Relaxed structures: Hg7ZnSe3Te5

One point defect at a time was put into Hg7ZnSe3Te5: Hg vacancy (site 2 of 7); Hg vacancy (site 4 of 7). The perfect cell has 48 atoms. Its lattice was held, and the atoms relaxed.

Hg7ZnSe3Te5 (Cm), relaxed in r2SCAN:
{"group": "Cm", "cell": {"a": 7.804, "b": 4.506, "c": 29.557, "beta": 95.05}, "sites": [["Hg", "2a", 0.0022, 0, 0.0065], ["Hg", "2a", 0.1248, 0.5, 0.8744], ["Hg", "2a", 0.1252, 0, 0.3756], ["Hg", "2a", 0.2475, 0.5, 0.2426], ["Hg", "2a", 0.2521, 0, 0.7561], ["Hg", "2a", 0.3747, 0, 0.1239], ["Hg", "2a", 0.3749, 0.5, 0.6245], ["Se", "2a", 0.0323, 0, 0.0969], ["Se", "2a", 0.2821, 0, 0.8464], ["Se", "2a", 0.405, 0, 0.2151], ["Te", "2a", 0.0294, 0.5, 0.5882], ["Te", "2a", 0.1568, 0.5, 0.9706], ["Te", "2a", 0.1572, 0, 0.4719], ["Te", "2a", 0.2797, 0.5, 0.3393], ["Te", "2a", 0.4066, 0.5, 0.7199], ["Zn", "2a", 0.4993, 0, 0.4982]]}

Hg7ZnSe3Te5 (Cm), relaxed in PBEsol:
{"group": "Cm", "cell": {"a": 7.736, "b": 4.467, "c": 29.292, "beta": 95.05}, "sites": [["Hg", "2a", 0.0021, 0, 0.0064], ["Hg", "2a", 0.1248, 0.5, 0.8742], ["Hg", "2a", 0.1252, 0, 0.3757], ["Hg", "2a", 0.2476, 0.5, 0.2428], ["Hg", "2a", 0.252, 0, 0.756], ["Hg", "2a", 0.3747, 0, 0.124], ["Hg", "2a", 0.3749, 0.5, 0.6244], ["Se", "2a", 0.0323, 0, 0.0969], ["Se", "2a", 0.2821, 0, 0.8464], ["Se", "2a", 0.405, 0, 0.2153], ["Te", "2a", 0.0295, 0.5, 0.5882], ["Te", "2a", 0.1568, 0.5, 0.9705], ["Te", "2a", 0.1572, 0, 0.4719], ["Te", "2a", 0.2798, 0.5, 0.3395], ["Te", "2a", 0.4066, 0.5, 0.7198], ["Zn", "2a", 0.4993, 0, 0.4981]]}

Hg7ZnSe3Te5 (Cm), relaxed in HSE06:
{"group": "Cm", "cell": {"a": 7.805, "b": 4.506, "c": 29.52, "beta": 95.06}, "sites": [["Hg", "2a", 0.1254, 0.5, 0.8761], ["Hg", "2a", 0.1257, 0, 0.3754], ["Hg", "2a", 0.2476, 0.5, 0.2442], ["Hg", "2a", 0.2526, 0, 0.7572], ["Hg", "2a", 0.3745, 0.5, 0.6248], ["Hg", "2a", 0.3755, 0, 0.1256], ["Hg", "2a", 0.4975, 0.5, 0.9939], ["Se", "2a", 0.095, 0.5, 0.7848], ["Se", "2a", 0.2181, 0.5, 0.1537], ["Se", "2a", 0.4679, 0.5, 0.9033], ["Te", "2a", 0.0934, 0, 0.2798], ["Te", "2a", 0.2201, 0, 0.6606], ["Te", "2a", 0.3426, 0.5, 0.5286], ["Te", "2a", 0.3432, 0, 0.0294], ["Te", "2a", 0.4709, 0, 0.4111], ["Zn", "2a", 0.0002, 0.5, 0.5017]]}

A neutral Hg vacancy (site 2 of 7) in Hg7ZnSe3Te5 (Cm), 48-atom cell, relaxed in r2SCAN:
47
Lattice="0 -7.8043 0 -6.7587 -3.9022 0 2.2529 -1.3007 -29.4426" pbc="T T T"
Hg -2.288 -9.085 -29.01
Hg -4.466 -5.182 -29.01
Hg 0.002 -5.247 -29.01
Se -2.21 -9.13 -26.434
Se -4.553 -5.232 -26.435
Se 0.002 -5.147 -26.435
Hg -4.506 -10.411 -25.94
Hg -2.249 -6.501 -25.94
Se -0.006 -2.598 -23.411
Se -4.511 -10.403 -23.112
Se -2.258 -6.501 -23.112
Hg -0.004 -7.911 -22.531
Hg -4.605 -7.747 -22.535
Hg -2.163 -3.845 -22.531
Te -4.512 -7.801 -19.555
Te -0.001 -7.809 -19.553
Te -2.249 -3.898 -19.553
Hg -2.257 -9.103 -18.474
Hg -4.503 -5.201 -18.475
Hg 0 -5.206 -18.475
Te -2.256 -9.103 -15.604
Te -4.506 -5.201 -15.605
Te -0.001 -5.204 -15.605
Zn -4.507 -10.405 -14.818
Zn -2.254 -6.503 -14.818
Zn -0.001 -2.601 -14.822
Te -4.506 -10.406 -12.147
Te -2.253 -6.504 -12.147
Te 0 -2.602 -12.15
Hg -4.506 -7.804 -11.05
Hg 0.001 -7.806 -11.05
Hg -2.251 -3.902 -11.05
Te -4.504 -7.806 -8.234
Te 0.001 -7.806 -8.234
Te -2.251 -3.902 -8.234
Hg -2.251 -9.106 -7.112
Hg -4.504 -5.204 -7.117
Hg 0.002 -5.204 -7.117
Se -2.251 -9.106 -4.471
Se -4.504 -5.204 -4.473
Se 0.002 -5.204 -4.473
Hg -4.506 -10.408 -3.584
Hg -2.251 -6.502 -3.584
Hg 0.005 -2.604 -3.584
Te -4.483 -10.395 -0.767
Te -2.251 -6.528 -0.767
Te -0.018 -2.591 -0.767

A neutral Hg vacancy (site 2 of 7) in Hg7ZnSe3Te5 (Cm), 48-atom cell, relaxed in PBEsol:
47
Lattice="0 -7.7362 0 -6.6998 -3.8681 0 2.2333 -1.2894 -29.1779" pbc="T T T"
Hg -2.264 -9.008 -28.749
Hg 0.003 -5.199 -28.749
Hg -4.429 -5.139 -28.749
Se -2.18 -9.056 -26.183
Se -4.523 -5.192 -26.183
Se 0.002 -5.092 -26.183
Hg -4.466 -10.319 -25.693
Hg -2.229 -6.445 -25.693
Se -0.005 -2.576 -23.25
Se -4.471 -10.313 -22.905
Se -2.238 -6.444 -22.905
Hg -0.004 -7.851 -22.318
Hg -4.572 -7.676 -22.32
Hg -2.136 -3.807 -22.318
Te -4.476 -7.731 -19.394
Te -0.001 -7.745 -19.393
Te -2.226 -3.863 -19.393
Hg -2.241 -9.021 -18.317
Hg -4.459 -5.154 -18.317
Hg 0 -5.166 -18.317
Te -2.237 -9.023 -15.476
Te -4.466 -5.155 -15.476
Te -0.002 -5.159 -15.476
Zn -4.468 -10.314 -14.692
Zn -2.234 -6.446 -14.692
Zn -0.001 -2.578 -14.699
Te -4.467 -10.315 -12.039
Te -2.233 -6.447 -12.039
Te 0 -2.579 -12.044
Hg -4.467 -7.736 -10.952
Hg 0 -7.738 -10.952
Hg -2.232 -3.868 -10.952
Te -4.465 -7.737 -8.159
Te 0 -7.737 -8.159
Te -2.232 -3.868 -8.159
Hg -4.465 -5.158 -7.05
Hg 0.001 -5.158 -7.05
Hg -2.232 -9.026 -7.046
Se -2.232 -9.026 -4.421
Se -4.465 -5.158 -4.423
Se 0.001 -5.158 -4.423
Hg -4.467 -10.317 -3.547
Hg -2.232 -6.446 -3.547
Hg 0.004 -2.581 -3.547
Te -4.444 -10.305 -0.748
Te -2.231 -6.471 -0.748
Te -0.017 -2.569 -0.748

A neutral Hg vacancy (site 2 of 7) in Hg7ZnSe3Te5 (Cm), 48-atom cell, relaxed in HSE06:
47
Lattice="0 -7.8049 0 -6.7592 -3.9024 0 2.2531 -1.3008 -29.4056" pbc="T T T"
Hg -2.286 -9.087 -29.02
Hg 0.007 -5.254 -29.021
Hg -4.459 -5.184 -29.021
Se -2.242 -9.112 -26.461
Se -4.519 -5.205 -26.462
Se -0.005 -5.191 -26.462
Hg -4.51 -10.4 -25.881
Hg -2.261 -6.505 -25.881
Se 0.003 -2.603 -23.326
Se -4.509 -10.406 -23.085
Se -2.255 -6.502 -23.085
Hg -0.008 -7.917 -22.448
Hg -4.602 -7.749 -22.435
Hg -2.16 -3.839 -22.448
Te -4.512 -7.802 -19.485
Te -0.005 -7.802 -19.49
Te -2.258 -3.899 -19.49
Hg -2.243 -9.112 -18.442
Hg -4.503 -5.206 -18.442
Hg 0.004 -5.205 -18.442
Te -2.259 -9.102 -15.578
Te -4.511 -5.2 -15.578
Te -0.005 -5.201 -15.578
Zn -4.51 -10.404 -14.788
Zn -2.257 -6.502 -14.788
Zn -0.004 -2.599 -14.791
Te -4.501 -10.409 -12.1
Te -2.248 -6.507 -12.1
Te 0.005 -2.605 -12.102
Hg -4.501 -7.808 -11.035
Hg 0.007 -7.809 -11.035
Hg -2.247 -3.906 -11.035
Te -4.504 -7.806 -8.218
Te 0.002 -7.806 -8.218
Te -2.251 -3.904 -8.218
Hg -2.259 -9.103 -7.136
Hg -4.512 -5.2 -7.135
Hg -0.005 -5.2 -7.135
Se -2.252 -9.106 -4.487
Se -4.505 -5.204 -4.484
Se 0.001 -5.204 -4.484
Hg -4.508 -10.406 -3.597
Hg -2.254 -6.503 -3.597
Hg -0.001 -2.601 -3.596
Te -4.477 -10.394 -0.796
Te -2.25 -6.535 -0.796
Te -0.021 -2.589 -0.795

A neutral Hg vacancy (site 4 of 7) in Hg7ZnSe3Te5 (Cm), 48-atom cell, relaxed in r2SCAN:
47
Lattice="0 -7.8043 0 -6.7587 -3.9022 0 2.2529 -1.3007 -29.4426" pbc="T T T"
Hg -2.253 -9.104 -29.185
Hg -0.001 -5.203 -29.185
Hg -4.506 -5.203 -29.147
Se -2.254 -9.105 -26.536
Se -4.506 -5.203 -26.506
Se -0.001 -5.203 -26.536
Hg -4.506 -10.39 -25.645
Hg -2.24 -6.511 -25.645
Hg -0.014 -2.609 -25.645
Se -4.505 -10.428 -22.994
Se -2.272 -6.493 -22.994
Se 0.02 -2.591 -22.994
Hg -0.085 -7.755 -22.051
Hg -4.505 -7.905 -22.048
Hg -2.165 -3.853 -22.048
Te 0.262 -7.955 -19.288
Te -4.504 -7.5 -19.287
Te -2.516 -4.056 -19.287
Hg -2.253 -9.108 -18.667
Hg 0.003 -5.201 -18.667
Te -4.508 -5.202 -15.761
Te -2.255 -9.104 -15.661
Te -0.002 -5.202 -15.661
Zn -4.507 -10.456 -14.959
Zn -2.298 -6.477 -14.96
Zn 0.043 -2.575 -14.959
Te -4.507 -10.408 -12.239
Te -2.254 -6.503 -12.24
Te 0.001 -2.6 -12.239
Hg -4.505 -7.804 -11.162
Hg 0.001 -7.805 -11.159
Hg -2.253 -3.903 -11.162
Te -4.506 -7.805 -8.321
Te 0 -7.804 -8.319
Te -2.252 -3.902 -8.321
Hg -2.253 -9.106 -7.211
Hg -4.504 -5.204 -7.213
Hg 0.001 -5.203 -7.211
Se -2.254 -9.106 -4.547
Se -4.504 -5.204 -4.548
Se 0 -5.201 -4.547
Hg -4.507 -10.408 -3.679
Hg -2.251 -6.505 -3.679
Hg 0.001 -2.6 -3.679
Te -4.513 -10.409 -0.842
Te -2.247 -6.507 -0.842
Te -0.001 -2.594 -0.842

A neutral Hg vacancy (site 4 of 7) in Hg7ZnSe3Te5 (Cm), 48-atom cell, relaxed in PBEsol:
47
Lattice="0 -7.7362 0 -6.6998 -3.8681 0 2.2333 -1.2894 -29.1779" pbc="T T T"
Hg -2.232 -9.026 -28.909
Hg -4.465 -5.158 -28.877
Hg 0.001 -5.158 -28.909
Se -2.233 -9.026 -26.274
Se 0 -5.158 -26.274
Se -4.466 -5.158 -26.247
Hg -4.465 -10.304 -25.396
Hg -2.221 -6.454 -25.396
Hg -0.009 -2.586 -25.396
Se -4.466 -10.319 -22.752
Se -2.236 -6.445 -22.752
Se 0.004 -2.577 -22.752
Hg -4.465 -7.792 -21.829
Hg -0.046 -7.71 -21.829
Hg -2.185 -3.842 -21.829
Te 0.294 -7.906 -19.069
Te -4.465 -7.397 -19.069
Te -2.527 -4.039 -19.069
Hg -2.232 -9.028 -18.494
Hg 0.003 -5.157 -18.494
Te -4.469 -5.156 -15.706
Te -2.236 -9.024 -15.527
Te -0.003 -5.156 -15.527
Zn -4.469 -10.374 -14.85
Zn 0.05 -2.547 -14.85
Zn -2.288 -6.415 -14.85
Te -4.468 -10.321 -12.158
Te -2.24 -6.443 -12.158
Te 0.005 -2.574 -12.158
Hg -4.467 -7.74 -11.083
Hg -0.004 -7.734 -11.08
Hg -2.23 -3.866 -11.083
Te -4.467 -7.738 -8.268
Te -0.002 -7.735 -8.265
Te -2.232 -3.866 -8.268
Hg -2.234 -9.026 -7.161
Hg -4.466 -5.158 -7.169
Hg 0 -5.157 -7.161
Se -2.235 -9.026 -4.514
Se -4.466 -5.158 -4.52
Se -0.001 -5.156 -4.514
Hg -4.468 -10.318 -3.655
Hg -2.233 -6.447 -3.654
Hg 0.002 -2.576 -3.655
Te -4.472 -10.318 -0.831
Te -2.227 -6.45 -0.83
Te 0 -2.573 -0.831

A neutral Hg vacancy (site 4 of 7) in Hg7ZnSe3Te5 (Cm), 48-atom cell, relaxed in HSE06:
47
Lattice="0 -7.8049 0 -6.7592 -3.9024 0 2.2531 -1.3008 -29.4056" pbc="T T T"
Hg -2.254 -9.105 -29.159
Hg -0.001 -5.203 -29.159
Hg -4.507 -5.203 -29.122
Se -2.253 -9.105 -26.515
Se -4.507 -5.203 -26.486
Se 0 -5.203 -26.515
Hg -4.506 -10.391 -25.63
Hg -2.24 -6.512 -25.63
Hg -0.014 -2.609 -25.63
Se -4.506 -10.418 -22.984
Se -2.264 -6.498 -22.984
Se 0.01 -2.596 -22.984
Hg -4.506 -7.886 -22.061
Hg -0.071 -7.764 -22.062
Hg -2.183 -3.862 -22.061
Te 0.257 -7.953 -19.3
Te -4.507 -7.507 -19.299
Te -2.511 -4.051 -19.299
Hg -2.253 -9.105 -18.603
Hg 0 -5.203 -18.603
Te -4.506 -5.203 -15.738
Te -2.253 -9.106 -15.642
Te 0 -5.203 -15.642
Zn -4.506 -10.469 -14.919
Zn -2.307 -6.473 -14.918
Zn 0.054 -2.571 -14.919
Te -4.506 -10.407 -12.179
Te -2.253 -6.504 -12.178
Te 0 -2.602 -12.179
Hg -4.506 -7.804 -11.13
Hg 0.001 -7.805 -11.129
Hg -2.253 -3.903 -11.13
Te -4.506 -7.806 -8.286
Te 0 -7.805 -8.285
Te -2.252 -3.902 -8.286
Hg -2.253 -9.106 -7.209
Hg -4.505 -5.204 -7.213
Hg 0 -5.203 -7.209
Se -2.254 -9.107 -4.539
Se -4.504 -5.204 -4.541
Se 0.001 -5.202 -4.539
Hg -4.507 -10.41 -3.67
Hg -2.251 -6.506 -3.67
Hg 0.002 -2.599 -3.67
Te -4.513 -10.409 -0.841
Te -2.247 -6.507 -0.841
Te -0.001 -2.595 -0.841
